Crystal record: WTaS2Se2 (P-3m1)

This crystal was built from WMoS2Se2 (P-3m1; itself made from WS2 by substitution) by replacing Mo by Ta.

How was it computed?
The geometry is from PBE+D3(BJ) (VASP, 500 eV cutoff) under symmetry constraints.

Computing times, on virtual CPUs of a shared server
Method | k-points | One run
PBE+D3(BJ) (VASP) | 12×12×1 | 3.2 min on 2 CPUs
One run is the wall time to compute the 12-atom cell from scratch, at fixed geometry with those k-points, plus any analysis of its bands, orbitals and charges, which differs between methods.

The density of states is a broadened average over interpolated bands, and can be 20% or more from the value at the Fermi level itself. The formation energy's elemental references include the S8 molecule.

Where are the atoms?
The crystal is trigonal (P-3m1). Its primitive cell in POSCAR format:
WTaS2Se2
1.0
3.2905 0 0
-1.6452 2.8496 0
0 0 24.7731
S Se Ta W
4 4 2 2
Direct
0.3333 0.6667 0.4432
0.6667 0.3333 0.1908
0.3333 0.6667 0.8092
0.6667 0.3333 0.5568
0.3333 0.6667 0.3103
0.6667 0.3333 0.0613
0.3333 0.6667 0.9387
0.6667 0.3333 0.6897
0.6667 0.3333 0.381
0.3333 0.6667 0.619
0.3333 0.6667 0.1297
0.6667 0.3333 0.8703

What does the calculation predict?
Formation energy (eV/atom): PBE+D3(BJ) gives −0.846
Volume per atom (Å³): PBE+D3(BJ) gives 19.36
Density of states within 0.4 eV of E_F (states/eV per atom): PBE+D3(BJ) gives 0.33

It has no band gap in PBE+D3(BJ), and the states at the Fermi level are mainly Ta d.